Relaxed structures: MgPd5

In MgPd5, one Pd atom in 20 (next to 2 Mg and 10 Pd) was replaced by Ni, Ag or Au. All runs used one cell of 24 atoms, in which the atoms and the lattice relaxed.

Ni substituting for Pd (next to 2 Mg and 10 Pd) in MgPd5 (R32), 1 in 20, spin-polarized, relaxed in r2SCAN (VASP):
24
Lattice="-4.7887 2.7846 -4.5532 4.7887 2.7846 -4.5532 0 -5.5085 -4.5162" pbc="T T T"
Pd 1.596 0.046 -11.352
Pd -0.812 -1.324 -11.34
Pd -2.389 -1.339 -9.058
Pd 0.028 0.063 -9.078
Mg -2.387 1.407 -9.056
Pd -0.002 2.825 -9.072
Pd 2.381 -1.313 -9.017
Pd 1.601 -2.712 -6.795
Pd -0.75 -1.332 -6.818
Pd 3.947 -1.319 -6.776
Pd -3.205 0.03 -6.811
Ni 1.578 0.03 -6.811
Pd -0.75 1.392 -6.804
Pd 3.947 1.38 -6.847
Pd 1.601 2.773 -6.828
Pd -0.002 -2.764 -4.55
Mg -2.387 -1.346 -4.566
Pd -2.389 1.4 -4.565
Pd 2.381 1.374 -4.605
Mg 0.004 2.785 -4.553
Mg 4.778 2.785 -4.553
Pd 0.028 -0.003 -4.545
Pd 1.596 0.015 -2.27
Pd -0.812 1.385 -2.282

Ni substituting for Pd (next to 2 Mg and 10 Pd) in MgPd5 (R32), 1 in 20, spin-polarized, relaxed in PBEsol (VASP):
24
Lattice="-4.7513 2.7577 -4.5108 4.7513 2.7577 -4.5108 0 -5.4595 -4.4768" pbc="T T T"
Pd -0.808 -1.315 -11.238
Pd 1.585 0.036 -11.248
Pd -2.369 -1.329 -8.975
Pd 0.03 0.053 -8.989
Mg -2.369 1.403 -8.994
Pd 0.003 2.789 -8.988
Pd 2.365 -1.309 -8.938
Pd -0.757 -1.323 -6.751
Pd 3.929 1.37 -6.776
Pd 1.587 2.741 -6.762
Pd 1.587 -2.685 -6.736
Pd 3.929 -1.314 -6.722
Pd -3.181 0.028 -6.749
Ni 1.547 0.028 -6.749
Pd -0.757 1.379 -6.747
Pd 2.365 1.365 -4.56
Pd 0.003 -2.734 -4.51
Mg -2.369 -1.347 -4.504
Pd 0.03 0.003 -4.509
Pd -2.369 1.385 -4.524
Mg 0.003 2.758 -4.511
Mg 4.742 2.758 -4.511
Pd 1.585 0.02 -2.251
Pd -0.808 1.371 -2.26

Ag substituting for Pd (next to 2 Mg and 10 Pd) in MgPd5 (R32), 1 in 20, relaxed in r2SCAN (VASP):
24
Lattice="-4.8177 2.7799 -4.5561 4.8177 2.7799 -4.5561 0 -5.5599 -4.5562" pbc="T T T"
Pd -0.809 -1.39 -11.387
Pd 1.605 -0.005 -11.393
Pd -0.793 1.392 -11.39
Pd -2.41 -1.39 -9.101
Pd 2.419 -1.391 -9.109
Pd -0.001 0.006 -9.134
Mg -2.398 1.369 -9.077
Pd -0.003 2.78 -9.095
Pd 1.609 -2.794 -6.832
Pd -0.814 -1.395 -6.844
Pd -3.225 0 -6.834
Ag 1.593 0 -6.834
Pd -0.814 1.394 -6.825
Pd 1.609 2.794 -6.836
Pd -0.003 -2.78 -4.574
Mg -2.398 -1.369 -4.591
Pd -2.41 1.389 -4.567
Pd 2.419 1.391 -4.559
Mg -4.815 2.78 -4.556
Mg 0.005 2.78 -4.556
Pd -0.001 -0.006 -4.534
Pd -0.793 -1.392 -2.278
Pd 1.605 0.005 -2.275
Pd -0.809 1.39 -2.281

Ag substituting for Pd (next to 2 Mg and 10 Pd) in MgPd5 (R32), 1 in 20, relaxed in PBEsol (VASP):
24
Lattice="-4.7772 2.7535 -4.5195 4.7772 2.7535 -4.5195 0 -5.5158 -4.5249" pbc="T T T"
Pd -0.806 -1.385 -11.302
Pd 1.594 -0.015 -11.305
Pd -0.782 1.376 -11.304
Pd -0.004 -0.002 -9.066
Pd -2.39 -1.384 -9.031
Pd 2.398 -1.386 -9.037
Mg -2.38 1.356 -9.016
Pd -0.002 2.75 -9.022
Pd 1.596 -2.779 -6.783
Pd -0.806 -1.384 -6.791
Pd -3.199 -0.004 -6.782
Ag 1.578 -0.004 -6.782
Pd -0.806 1.375 -6.773
Pd 1.596 2.77 -6.781
Pd -0.002 -2.759 -4.542
Mg -2.38 -1.365 -4.548
Pd -0.004 -0.007 -4.498
Pd -2.39 1.375 -4.533
Pd 2.398 1.378 -4.527
Mg -4.774 2.754 -4.519
Mg 0.004 2.754 -4.519
Pd -0.782 -1.385 -2.26
Pd 1.594 0.006 -2.259
Pd -0.806 1.376 -2.262

Au substituting for Pd (next to 2 Mg and 10 Pd) in MgPd5 (R32), 1 in 20, relaxed in r2SCAN (VASP):
24
Lattice="-4.8182 2.7784 -4.5584 4.8182 2.7784 -4.5584 0 -5.5604 -4.5606" pbc="T T T"
Pd -0.81 -1.392 -11.397
Pd -0.788 1.387 -11.399
Pd -2.41 -1.393 -9.107
Pd 2.417 -1.394 -9.118
Pd -0.005 0 -9.142
Mg -2.401 1.375 -9.097
Pd 0.003 2.781 -9.102
Pd -3.213 -2.785 -6.843
Pd 1.606 -2.799 -6.841
Pd -0.816 -1.398 -6.843
Pd -3.221 -0.002 -6.839
Au 1.597 -0.002 -6.839
Pd -0.816 1.394 -6.834
Pd 1.606 2.796 -6.837
Pd 0.003 -2.785 -4.576
Mg -2.401 -1.378 -4.58
Pd -2.41 1.389 -4.571
Pd 2.417 1.391 -4.56
Mg -4.816 2.778 -4.558
Mg -0.001 2.778 -4.558
Pd -0.005 -0.004 -4.535
Pd -0.788 -1.391 -2.279
Pd 1.605 0.003 -2.276
Pd -0.81 1.388 -2.281

Au substituting for Pd (next to 2 Mg and 10 Pd) in MgPd5 (R32), 1 in 20, relaxed in PBEsol (VASP):
24
Lattice="-4.7777 2.7549 -4.5248 4.7777 2.7549 -4.5248 0 -5.5128 -4.5267" pbc="T T T"
Pd -0.807 -1.38 -11.312
Pd -0.78 1.379 -11.315
Pd -0.006 0 -9.077
Pd -2.389 -1.381 -9.037
Pd 2.398 -1.383 -9.048
Mg -2.381 1.365 -9.032
Pd 0.003 2.757 -9.032
Pd -3.184 -2.764 -6.792
Pd 1.595 -2.779 -6.789
Pd -0.807 -1.382 -6.792
Pd -3.197 -0.002 -6.788
Au 1.58 -0.002 -6.788
Pd -0.807 1.379 -6.784
Pd 1.595 2.776 -6.787
Pd 0.003 -2.76 -4.544
Mg -2.381 -1.368 -4.544
Pd -0.006 -0.003 -4.499
Pd -2.389 1.378 -4.539
Pd 2.398 1.38 -4.529
Mg -4.775 2.755 -4.525
Mg 0.001 2.755 -4.525
Pd -0.78 -1.382 -2.261
Pd 1.594 0.007 -2.259
Pd -0.807 1.377 -2.264
